Relaxed structures from a DFT study of Ge (Fd-3m) with As on 1.56% of the Ge sites (6.8×10²⁰ cm⁻³); periodic array of neutral dopants, at the undoped r2SCAN lattice

They can include metastable forms, forms that only their symmetry keeps from distorting, and reference structures, such as a clean host or a free molecule. Many lattices were held, and may come from another functional.

A doped cell (1 As and 63 Ge atoms), relaxed in r2SCAN on the undoped crystal's lattice:
64
Lattice="11.353 0 0 0 11.353 0 0 0 11.353" pbc="T T T"
Ge 0.718 0.73 0.714
Ge 6.382 0.696 0.714
Ge 3.553 3.553 0.711
Ge 9.244 3.558 0.716
Ge 0.714 6.39 0.709
Ge 6.383 6.387 0.71
Ge 3.546 9.224 0.711
Ge 9.21 9.218 0.714
Ge 4.969 2.135 2.128
Ge 10.647 2.134 2.137
Ge 2.132 4.97 2.128
Ge 7.802 4.969 2.126
Ge 4.966 7.807 2.129
Ge 10.649 7.807 2.127
Ge 2.129 10.642 2.126
Ge 7.807 10.643 2.135
Ge 3.548 0.712 3.545
Ge 9.226 0.712 3.546
Ge 0.715 3.553 3.549
Ge 6.386 3.552 3.546
Ge 3.548 6.389 3.546
Ge 9.224 6.388 3.544
Ge 0.713 9.224 3.543
Ge 6.386 9.223 3.547
Ge 2.132 2.136 4.966
Ge 7.807 2.132 4.957
Ge 4.968 4.972 4.964
Ge 10.648 4.97 4.965
Ge 2.132 7.809 4.964
Ge 7.805 7.809 4.965
Ge 4.969 10.643 4.964
Ge 10.647 10.646 4.957
Ge 0.719 0.696 6.378
Ge 6.38 0.728 6.377
Ge 3.549 3.553 6.382
Ge 9.21 3.555 6.379
Ge 0.713 6.387 6.38
Ge 6.387 6.39 6.381
Ge 3.552 9.225 6.383
Ge 9.243 9.222 6.379
Ge 4.96 2.132 7.804
Ge 10.673 2.157 7.778
Ge 2.129 4.969 7.798
Ge 7.804 4.975 7.802
Ge 4.969 7.807 7.799
Ge 10.645 7.798 7.802
Ge 2.139 10.644 7.803
Ge 7.778 10.619 7.777
Ge 3.548 0.712 9.223
As 9.227 0.71 9.221
Ge 0.718 3.558 9.24
Ge 6.383 3.554 9.208
Ge 3.548 6.388 9.22
Ge 9.223 6.388 9.221
Ge 0.717 9.218 9.205
Ge 6.38 9.22 9.239
Ge 2.14 2.135 10.643
Ge 4.968 4.97 10.644
Ge 10.646 4.98 10.643
Ge 2.131 7.808 10.644
Ge 7.805 7.799 10.643
Ge 4.959 10.645 10.644
Ge 7.785 2.157 10.67
Ge 10.673 10.619 10.668
